Relaxed structures: Zr4ZnInC2

Films of Zr4ZnInC2 with (11-20) faces were cut to different thicknesses. Each has the bulk's composition, and bare surfaces. The in-plane lattice was held at the bulk's, and all atoms relaxed.

Zr4ZnInC2 (P-6m2), relaxed in r2SCAN+D3(BJ):
{"group": "P-6m2", "cell": {"a": 3.325, "c": 14.609}, "sites": [["C", "2i", "2/3", "1/3", 0.2434], ["In", "1d", "1/3", "2/3", 0.5], ["Zn", "1a", 0, 0, 0], ["Zr", "2g", 0, 0, 0.3283], ["Zr", "2h", "1/3", "2/3", 0.156]]}

The (11-20) surface of Zr4ZnInC2 (P-6m2), 5.0 Å film, relaxed in r2SCAN:
24
Lattice="14.7133 0 0 0 5.7805 0 0 0 16.3032" pbc="T T F"
Zr 2.415 0.854 6.537
Zr 12.298 0.854 6.537
Zr 4.739 3.011 6.548
Zr 9.975 3.011 6.548
In 7.357 1.245 6.564
C 3.576 4.83 6.632
C 11.137 4.83 6.632
Zn 0 2.442 6.923
Zn 0 0.009 8.152
Zr 4.889 0.01 8.152
Zr 9.824 0.01 8.152
C 3.582 1.934 8.152
C 11.132 1.934 8.152
Zr 2.249 3.893 8.152
Zr 12.464 3.893 8.152
In 7.357 3.966 8.152
Zn 0 2.442 9.38
In 7.357 1.245 9.74
C 3.576 4.83 9.672
C 11.137 4.83 9.672
Zr 2.415 0.854 9.766
Zr 12.298 0.854 9.766
Zr 4.739 3.011 9.756
Zr 9.975 3.011 9.756

The (11-20) surface of Zr4ZnInC2 (P-6m2), 5.0 Å film, relaxed in PBEsol:
24
Lattice="14.5946 0 0 0 5.7239 0 0 0 16.3032" pbc="T T F"
Zr 2.388 0.856 6.562
Zr 12.206 0.856 6.562
In 7.297 1.201 6.58
Zr 4.714 2.973 6.579
Zr 9.88 2.973 6.579
C 3.545 4.781 6.635
C 11.05 4.781 6.635
Zn 0 2.455 6.914
Zn 0 0.004 8.152
Zr 4.843 0.009 8.152
Zr 9.752 0.009 8.152
C 3.544 1.916 8.152
C 11.05 1.916 8.152
Zr 2.233 3.849 8.152
Zr 12.362 3.849 8.152
In 7.297 3.936 8.152
Zn 0 2.455 9.39
Zr 2.388 0.856 9.742
Zr 12.206 0.856 9.742
In 7.297 1.201 9.724
Zr 4.714 2.973 9.725
Zr 9.88 2.973 9.725
C 3.545 4.781 9.668
C 11.05 4.781 9.668

The (11-20) surface of Zr4ZnInC2 (P-6m2), 5.0 Å film, relaxed in r2SCAN+D3(BJ):
24
Lattice="14.6093 0 0 0 5.7589 0 0 0 16.3032" pbc="T T F"
Zr 2.387 0.854 6.529
Zr 12.223 0.854 6.529
Zr 4.704 2.995 6.54
Zr 9.905 2.995 6.54
In 7.305 1.228 6.561
C 3.548 4.813 6.631
C 11.061 4.813 6.631
Zn 0 2.445 6.918
Zn 0 0.024 8.152
Zr 4.857 0.011 8.152
Zr 9.752 0.011 8.152
C 3.551 1.928 8.152
C 11.058 1.928 8.152
Zr 2.222 3.88 8.152
In 7.305 3.936 8.152
Zr 12.387 3.88 8.152
Zn 0 2.445 9.385
In 7.305 1.228 9.742
C 3.548 4.813 9.673
C 11.061 4.813 9.673
Zr 2.387 0.854 9.774
Zr 12.223 0.854 9.774
Zr 4.704 2.995 9.763
Zr 9.905 2.995 9.763

The (11-20) surface of Zr4ZnInC2 (P-6m2), 6.6 Å film, relaxed in r2SCAN:
32
Lattice="14.7133 0 0 0 5.7805 0 0 0 17.9549" pbc="T T F"
Zr 2.379 0.837 6.514
Zr 12.334 0.837 6.514
Zr 4.725 3.05 6.508
Zr 9.988 3.05 6.508
C 3.57 4.854 6.635
C 11.143 4.854 6.635
In 7.357 1.301 6.789
Zn 0 5.543 7.661
Zn 0 2.191 7.785
C 3.581 1.966 8.05
C 11.132 1.966 8.05
In 7.357 4.044 7.957
Zr 4.836 0.035 8.182
Zr 9.877 0.035 8.182
Zr 2.268 3.913 8.224
Zr 12.445 3.913 8.224
Zr 2.268 1.023 9.731
Zr 12.445 1.023 9.731
Zr 4.836 2.925 9.773
Zr 9.877 2.925 9.773
C 3.581 4.856 9.905
C 11.132 4.856 9.905
In 7.357 1.154 9.998
Zn 0 5.081 10.17
Zn 0 2.653 10.294
In 7.357 4.191 11.166
C 3.57 1.964 11.32
C 11.143 1.964 11.32
Zr 4.725 0.16 11.447
Zr 9.988 0.16 11.447
Zr 2.379 3.727 11.441
Zr 12.334 3.727 11.441

The (11-20) surface of Zr4ZnInC2 (P-6m2), 6.6 Å film, relaxed in PBEsol:
32
Lattice="14.5946 0 0 0 5.7239 0 0 0 17.9549" pbc="T T F"
Zr 2.365 0.852 6.539
Zr 12.229 0.852 6.539
Zr 4.695 3.008 6.54
Zr 9.899 3.008 6.54
C 3.54 4.807 6.644
C 11.055 4.807 6.644
In 7.297 1.271 6.817
Zn 0 5.478 7.662
Zn 0 2.18 7.789
In 7.297 4.003 7.963
C 3.545 1.946 8.074
C 11.049 1.946 8.074
Zr 4.795 0.035 8.193
Zr 9.8 0.035 8.193
Zr 2.255 3.874 8.22
Zr 12.339 3.874 8.22
Zr 2.255 1.012 9.735
Zr 12.339 1.012 9.735
Zr 4.795 2.897 9.762
Zr 9.8 2.897 9.762
C 3.545 4.808 9.881
C 11.049 4.808 9.881
In 7.297 1.141 9.992
Zn 0 5.042 10.166
Zn 0 2.616 10.293
In 7.297 4.133 11.138
C 3.54 1.945 11.311
C 11.055 1.945 11.311
Zr 4.695 0.146 11.415
Zr 9.899 0.146 11.415
Zr 2.365 3.714 11.416
Zr 12.229 3.714 11.416

The (11-20) surface of Zr4ZnInC2 (P-6m2), 6.6 Å film, relaxed in r2SCAN+D3(BJ):
32
Lattice="14.6093 0 0 0 5.7589 0 0 0 17.9549" pbc="T T F"
Zr 2.355 0.842 6.508
Zr 12.254 0.842 6.508
Zr 4.695 3.036 6.502
Zr 9.914 3.036 6.502
C 3.542 4.838 6.633
C 11.067 4.838 6.633
In 7.305 1.282 6.781
Zn 0 5.527 7.666
Zn 0 2.187 7.785
In 7.305 4.016 7.965
C 3.554 1.959 8.051
C 11.055 1.959 8.051
Zr 4.805 0.035 8.182
Zr 9.804 0.035 8.182
Zr 2.244 3.9 8.223
Zr 12.365 3.9 8.223
Zr 2.244 1.02 9.732
Zr 12.365 1.02 9.732
Zr 4.805 2.915 9.773
Zr 9.804 2.915 9.773
C 3.554 4.839 9.904
C 11.055 4.839 9.904
In 7.305 1.137 9.99
Zn 0 5.066 10.17
Zn 0 2.648 10.289
In 7.305 4.162 11.174
C 3.542 1.958 11.321
C 11.067 1.958 11.321
Zr 2.355 3.721 11.447
Zr 12.254 3.721 11.447
Zr 4.695 0.157 11.453
Zr 9.914 0.157 11.453

The (11-20) surface of Zr4ZnInC2 (P-6m2), 8.3 Å film, relaxed in r2SCAN:
40
Lattice="14.7133 0 0 0 5.7805 0 0 0 19.6065" pbc="T T F"
Zr 2.331 0.838 6.546
Zr 12.382 0.838 6.546
Zr 4.722 3.04 6.489
Zr 9.991 3.04 6.489
C 3.54 4.837 6.606
C 11.173 4.837 6.606
In 7.357 1.23 6.711
Zn 0 2.14 7.695
In 7.357 3.994 8.02
Zr 4.824 0.027 8.147
Zr 9.889 0.027 8.147
C 3.588 1.944 8.057
C 11.125 1.944 8.057
Zn 0 5.544 8.108
Zr 2.299 3.866 8.157
Zr 12.414 3.866 8.157
Zr 2.275 1.025 9.803
In 7.357 0.959 9.803
Zr 12.438 1.025 9.803
Zr 4.821 2.908 9.803
Zr 9.892 2.908 9.803
Zn 0 3.441 9.803
C 3.57 4.843 9.803
C 11.143 4.843 9.803
Zr 2.299 3.866 11.449
Zr 12.414 3.866 11.449
Zr 4.824 0.027 11.459
Zr 9.889 0.027 11.459
C 3.588 1.944 11.549
C 11.125 1.944 11.549
Zn 0 5.544 11.499
In 7.357 3.994 11.587
Zn 0 2.14 11.911
In 7.357 1.23 12.895
C 3.54 4.837 13
C 11.173 4.837 13
Zr 2.331 0.838 13.06
Zr 12.382 0.838 13.06
Zr 4.722 3.04 13.117
Zr 9.991 3.04 13.117

The (11-20) surface of Zr4ZnInC2 (P-6m2), 8.3 Å film, relaxed in PBEsol:
40
Lattice="14.5946 0 0 0 5.7239 0 0 0 19.6065" pbc="T T F"
Zr 4.7 2.99 6.538
Zr 9.895 2.99 6.538
Zr 2.324 0.852 6.577
Zr 12.27 0.852 6.577
C 3.519 4.792 6.621
C 11.076 4.792 6.621
In 7.297 1.192 6.737
Zn 0 2.138 7.747
In 7.297 3.938 8.039
C 3.554 1.922 8.095
C 11.04 1.922 8.095
Zn 0 5.485 8.059
Zr 4.791 0.022 8.157
Zr 9.804 0.022 8.157
Zr 2.286 3.829 8.159
Zr 12.309 3.829 8.159
In 7.297 0.948 9.803
Zr 2.25 1.004 9.803
Zr 12.344 1.004 9.803
Zr 4.779 2.877 9.803
Zr 9.815 2.877 9.803
Zn 0 3.504 9.803
C 3.539 4.795 9.803
C 11.056 4.795 9.803
Zr 4.791 0.022 11.449
Zr 9.804 0.022 11.449
Zr 2.286 3.829 11.448
Zr 12.309 3.829 11.448
C 3.554 1.922 11.511
C 11.04 1.922 11.511
Zn 0 5.485 11.548
In 7.297 3.938 11.568
Zn 0 2.138 11.859
In 7.297 1.192 12.87
Zr 2.324 0.852 13.029
Zr 12.27 0.852 13.029
C 3.519 4.792 12.985
C 11.076 4.792 12.985
Zr 4.7 2.99 13.068
Zr 9.895 2.99 13.068

The (11-20) surface of Zr4ZnInC2 (P-6m2), 8.3 Å film, relaxed in r2SCAN+D3(BJ):
40
Lattice="14.6093 0 0 0 5.7589 0 0 0 19.6065" pbc="T T F"
Zr 2.305 0.84 6.545
Zr 12.304 0.84 6.545
Zr 4.694 3.026 6.483
Zr 9.915 3.026 6.483
C 3.513 4.82 6.604
C 11.097 4.82 6.604
In 7.305 1.212 6.706
Zn 0 2.136 7.703
In 7.305 3.97 8.017
Zr 4.795 0.027 8.148
Zr 9.814 0.027 8.148
C 3.564 1.939 8.058
C 11.045 1.939 8.058
Zn 0 5.528 8.124
Zr 2.279 3.853 8.157
Zr 12.331 3.853 8.157
In 7.305 0.944 9.803
Zr 2.25 1.024 9.803
Zr 12.36 1.024 9.803
Zr 4.795 2.897 9.803
Zr 9.815 2.897 9.803
Zn 0 3.429 9.803
C 3.545 4.827 9.803
C 11.064 4.827 9.803
Zr 2.279 3.853 11.449
Zr 12.331 3.853 11.449
Zr 4.795 0.027 11.459
Zr 9.814 0.027 11.459
C 3.564 1.939 11.548
C 11.045 1.939 11.548
Zn 0 5.528 11.482
In 7.305 3.97 11.589
Zn 0 2.136 11.903
In 7.305 1.212 12.9
C 3.513 4.82 13.003
C 11.097 4.82 13.003
Zr 2.305 0.84 13.061
Zr 12.304 0.84 13.061
Zr 4.694 3.026 13.123
Zr 9.915 3.026 13.123
